Crystal record: NaHfZr2O6 (Cm)

This crystal was built from LiTi3O6 (Cm) by replacing Ti by Zr, then replacing Li by Na, then replacing 33.3% of the Zr by Hf in an ordered pattern.

The geometry is from r2SCAN (VASP, 520 eV cutoff) under symmetry constraints. Values from the machine-learned potential SevenNet-0 follow a separate relaxation.

Computing times, on virtual CPUs of a shared Intel Xeon server
Method | k-points | One run
r2SCAN (VASP) | 10×6×10 | not given
r2SCAN (GPAW) | 10×6×10 | 33 min on 8 CPUs
SevenNet-0 | n/a | under 1 s on 1 CPU
One run is the wall time to compute the 10-atom cell from scratch, at fixed geometry with those k-points, plus any analysis of its bands, orbitals and charges, which differs between methods.

The density of states is a broadened average over interpolated bands, and can be 20% or more from the value at the Fermi level itself.

Monoclinic, Cm (No. 8), with a = 14.437 Å, b = 3.180 Å, c = 5.572 Å, β = 93.0°
Na 2a (0.0005, 0, 0.982)
O 2a (0.0182, 0, 0.608), 2a (0.2055, 0, 0.105), 2a (0.3692, 0, 0.793), 2a (0.5561, 0, 0.255), 2a (0.6992, 0, 0.603), 2a (0.8761, 0, 0.246)
Hf 2a (0.1363, 0, 0.414)
Zr 2a (0.4313, 0, 0.467), 2a (0.7818, 0, 0.937)

At 0 K, SevenNet-0 finds it unstable, with imaginary vibration in a supercell of 80 atoms (down to 122i cm⁻¹).

Formation energy (eV/atom): r2SCAN gives −3.345, SevenNet-0 gives −3.030
Volume per atom (Å³): r2SCAN gives 12.77, SevenNet-0 gives 13.32
Bulk modulus (GPa): SevenNet-0 gives 124
Density of states within 0.4 eV of E_F (states/eV per atom): r2SCAN gives 0.31

It has no band gap in r2SCAN, and the states at the Fermi level are mainly Zr d.